Relaxed structures: BaRhAs2

In BaRhAs2, every Rh atom was replaced by Cu, Ru or Ir. Each began in the structure of BaRhAs2, and the atoms and the lattice relaxed within its symmetry.

BaRhAs2 (R-3m), relaxed in PBEsol (our DFT code):
{"group": "R-3m", "cell": {"a": 4.214, "c": 17.153}, "sites": [["As", "6c", 0, 0, 0.2107], ["Ba", "3a", 0, 0, 0], ["Rh", "3b", 0, 0, 0.5]]}

BaRhAs2 (R-3m), relaxed in N12 (VASP):
{"group": "R-3m", "cell": {"a": 4.236, "c": 16.831}, "sites": [["As", "6c", 0, 0, 0.2084], ["Ba", "3a", 0, 0, 0], ["Rh", "3b", 0, 0, 0.5]]}

BaRhAs2 (R-3m), relaxed in optB88-vdW (VASP):
{"group": "R-3m", "cell": {"a": 4.265, "c": 17.564}, "sites": [["As", "6c", 0, 0, 0.2135], ["Ba", "3a", 0, 0, 0], ["Rh", "3b", 0, 0, 0.5]]}

BaRhAs2 (R-3m), relaxed in r2SCAN+SOC (our DFT code):
{"group": "R-3m", "cell": {"a": 4.234, "c": 17.595}, "sites": [["As", "6c", 0, 0, 0.2112], ["Ba", "3a", 0, 0, 0], ["Rh", "3b", 0, 0, 0.5]]}

BaRhAs2 (R-3m), relaxed in HSE06 (our DFT code):
{"group": "R-3m", "cell": {"a": 4.158, "c": 17.894}, "sites": [["As", "6c", 0, 0, 0.2142], ["Ba", "3a", 0, 0, 0], ["Rh", "3b", 0, 0, 0.5]]}

BaCuAs2 (R-3m), unstable to distortion according to a learned potential, relaxed in PBEsol (our DFT code):
{"group": "R-3m", "cell": {"a": 4.317, "c": 16.959}, "sites": [["As", "6c", 0, 0, 0.2051], ["Ba", "3a", 0, 0, 0], ["Cu", "3b", 0, 0, 0.5]]}

BaCuAs2 (R-3m), unstable to distortion according to a learned potential, relaxed in N12 (VASP):
{"group": "R-3m", "cell": {"a": 4.375, "c": 16.686}, "sites": [["As", "6c", 0, 0, 0.2002], ["Ba", "3a", 0, 0, 0], ["Cu", "3b", 0, 0, 0.5]]}

BaCuAs2 (R-3m), unstable to distortion according to a learned potential, relaxed in optB88-vdW (VASP):
{"group": "R-3m", "cell": {"a": 4.426, "c": 17.117}, "sites": [["As", "6c", 0, 0, 0.2062], ["Ba", "3a", 0, 0, 0], ["Cu", "3b", 0, 0, 0.5]]}

BaCuAs2 (R-3m), unstable to distortion according to a learned potential, relaxed in r2SCAN+SOC (our DFT code):
{"group": "R-3m", "cell": {"a": 4.379, "c": 17.176}, "sites": [["As", "6c", 0, 0, 0.2041], ["Ba", "3a", 0, 0, 0], ["Cu", "3b", 0, 0, 0.5]]}

BaCuAs2 (R-3m), unstable to distortion according to a learned potential, relaxed in HSE06 (our DFT code):
{"group": "R-3m", "cell": {"a": 4.43, "c": 17.011}, "sites": [["As", "6c", 0, 0, 0.2006], ["Ba", "3a", 0, 0, 0], ["Cu", "3b", 0, 0, 0.5]]}

BaRuAs2 (R-3m), relaxed in PBEsol (our DFT code):
{"group": "R-3m", "cell": {"a": 4.239, "c": 16.877}, "sites": [["As", "6c", 0, 0, 0.2086], ["Ba", "3a", 0, 0, 0], ["Ru", "3b", 0, 0, 0.5]]}

BaRuAs2 (R-3m), relaxed in N12 (VASP):
{"group": "R-3m", "cell": {"a": 4.239, "c": 16.634}, "sites": [["As", "6c", 0, 0, 0.2072], ["Ba", "3a", 0, 0, 0], ["Ru", "3b", 0, 0, 0.5]]}

BaRuAs2 (R-3m), relaxed in optB88-vdW (VASP):
{"group": "R-3m", "cell": {"a": 4.298, "c": 17.211}, "sites": [["As", "6c", 0, 0, 0.2107], ["Ba", "3a", 0, 0, 0], ["Ru", "3b", 0, 0, 0.5]]}

BaRuAs2 (R-3m), relaxed in r2SCAN+SOC (our DFT code):
{"group": "R-3m", "cell": {"a": 4.258, "c": 17.312}, "sites": [["As", "6c", 0, 0, 0.209], ["Ba", "3a", 0, 0, 0], ["Ru", "3b", 0, 0, 0.5]]}

BaRuAs2 (R-3m), relaxed in HSE06 (our DFT code):
{"group": "R-3m", "cell": {"a": 4.211, "c": 17.317}, "sites": [["As", "6c", 0, 0, 0.2101], ["Ba", "3a", 0, 0, 0], ["Ru", "3b", 0, 0, 0.5]]}

BaIrAs2 (R-3m), relaxed in PBEsol (our DFT code):
{"group": "R-3m", "cell": {"a": 4.201, "c": 17.273}, "sites": [["As", "6c", 0, 0, 0.2127], ["Ba", "3a", 0, 0, 0], ["Ir", "3b", 0, 0, 0.5]]}

BaIrAs2 (R-3m), relaxed in N12 (VASP) (doubtful: it relaxed to a cell whose proportions differ from the given one's by over 8%):
{"group": "R-3m", "cell": {"a": 4.218, "c": 16.932}, "sites": [["As", "6c", 0, 0, 0.2105], ["Ba", "3a", 0, 0, 0], ["Ir", "3b", 0, 0, 0.5]]}

BaIrAs2 (R-3m), relaxed in optB88-vdW (VASP):
{"group": "R-3m", "cell": {"a": 4.223, "c": 17.936}, "sites": [["As", "6c", 0, 0, 0.2164], ["Ba", "3a", 0, 0, 0], ["Ir", "3b", 0, 0, 0.5]]}

BaIrAs2 (R-3m), relaxed in r2SCAN+SOC (our DFT code):
{"group": "R-3m", "cell": {"a": 4.151, "c": 18.288}, "sites": [["As", "6c", 0, 0, 0.2162], ["Ba", "3a", 0, 0, 0], ["Ir", "3b", 0, 0, 0.5]]}

BaIrAs2 (R-3m), relaxed in HSE06 (our DFT code):
{"group": "R-3m", "cell": {"a": 4.14, "c": 18.077}, "sites": [["As", "6c", 0, 0, 0.2157], ["Ba", "3a", 0, 0, 0], ["Ir", "3b", 0, 0, 0.5]]}

BaCuAs2 (R-3m), held on the lattice of BaRhAs2, relaxed in r2SCAN (our DFT code):
{"group": "R-3m", "cell": {"a": 4.234, "c": 17.59}, "sites": [["As", "6c", 0, 0, 0.2074], ["Ba", "3a", 0, 0, 0], ["Cu", "3b", 0, 0, 0.5]]}

BaCuAs2 (R-3m), held on the lattice of BaRhAs2, relaxed in PBEsol (our DFT code):
{"group": "R-3m", "cell": {"a": 4.214, "c": 17.153}, "sites": [["As", "6c", 0, 0, 0.207], ["Ba", "3a", 0, 0, 0], ["Cu", "3b", 0, 0, 0.5]]}

BaCuAs2 (R-3m), held on the lattice of BaRhAs2, relaxed in N12 (VASP):
{"group": "R-3m", "cell": {"a": 4.235, "c": 16.84}, "sites": [["As", "6c", 0, 0, 0.2047], ["Ba", "3a", 0, 0, 0], ["Cu", "3b", 0, 0, 0.5]]}

BaCuAs2 (R-3m), held on the lattice of BaRhAs2, relaxed in optB88-vdW (VASP):
{"group": "R-3m", "cell": {"a": 4.269, "c": 17.535}, "sites": [["As", "6c", 0, 0, 0.2093], ["Ba", "3a", 0, 0, 0], ["Cu", "3b", 0, 0, 0.5]]}

BaCuAs2 (R-3m), held on the lattice of BaRhAs2, relaxed in r2SCAN+SOC (our DFT code):
{"group": "R-3m", "cell": {"a": 4.235, "c": 17.593}, "sites": [["As", "6c", 0, 0, 0.2074], ["Ba", "3a", 0, 0, 0], ["Cu", "3b", 0, 0, 0.5]]}

BaCuAs2 (R-3m), held on the lattice of BaRhAs2, relaxed in HSE06 (our DFT code):
{"group": "R-3m", "cell": {"a": 4.156, "c": 17.91}, "sites": [["As", "6c", 0, 0, 0.2058], ["Ba", "3a", 0, 0, 0], ["Cu", "3b", 0, 0, 0.5]]}
